Relaxed structures: HgSiS

In HgSiS, every Si atom was replaced by Sn or Pb. Each began in the structure of HgSiS, and the atoms and the lattice relaxed within its symmetry.

HgSiS (Pmn21), relaxed in LDA (VASP):
{"group": "Pmn2_1", "cell": {"a": 3.252, "b": 7.218, "c": 5.066}, "sites": [["Hg", "2a", 0, 0.0562, 0.9867], ["S", "2a", 0, 0.6073, 0.9615], ["Si", "2a", 0, 0.621, 0.5034]]}

HgSiS (Pmn21), relaxed in sX-LDA (VASP):
{"group": "Pmn2_1", "cell": {"a": 3.294, "b": 7.522, "c": 5.202}, "sites": [["Hg", "2a", 0, 0.0538, 0.0057], ["S", "2a", 0, 0.5963, 0.942], ["Si", "2a", 0, 0.6146, 0.5039]]}

HgSnS (Pmn21), relaxed in LDA (VASP) (doubtful: it relaxed to a cell whose proportions differ from the given one's by over 8%):
{"group": "Pmn2_1", "cell": {"a": 3.959, "b": 6.867, "c": 5.513}, "sites": [["Hg", "2a", 0, 0.0163, 0.0198], ["S", "2a", 0, 0.6091, 0.9575], ["Sn", "2a", 0, 0.6514, 0.4743]]}

HgSnS (Pmn21), relaxed in r2SCAN (our DFT code):
{"group": "Pmn2_1", "cell": {"a": 3.766, "b": 7.972, "c": 5.829}, "sites": [["Hg", "2a", 0, 0.0243, 0.1289], ["S", "2a", 0, 0.5839, 0.8879], ["Sn", "2a", 0, 0.6386, 0.4348]]}

HgSnS (Pmn21), relaxed in sX-LDA (VASP):
{"group": "Pmn2_1", "cell": {"a": 3.721, "b": 7.735, "c": 5.704}, "sites": [["Hg", "2a", 0, 0.0197, 0.1163], ["S", "2a", 0, 0.5892, 0.9001], ["Sn", "2a", 0, 0.6413, 0.4352]]}

HgPbS (Pmn21), relaxed in LDA (VASP):
{"group": "Pmn2_1", "cell": {"a": 4.019, "b": 7.136, "c": 5.701}, "sites": [["Hg", "2a", 0, 0.0015, 0.9837], ["Pb", "2a", 0, 0.6486, 0.4839], ["S", "2a", 0, 0.6144, 0.9839]]}

HgPbS (Pmn21), relaxed in r2SCAN (our DFT code):
{"group": "Pmn2_1", "cell": {"a": 4.085, "b": 7.705, "c": 5.875}, "sites": [["Hg", "2a", 0, 0.0042, 0.9981], ["Pb", "2a", 0, 0.6328, 0.4805], ["S", "2a", 0, 0.6029, 0.973]]}

HgPbS (Pmn21), relaxed in sX-LDA (VASP):
{"group": "Pmn2_1", "cell": {"a": 4.102, "b": 7.4, "c": 5.78}, "sites": [["Hg", "2a", 0, 0.0024, 0.9862], ["Pb", "2a", 0, 0.6367, 0.4832], ["S", "2a", 0, 0.6068, 0.9821]]}
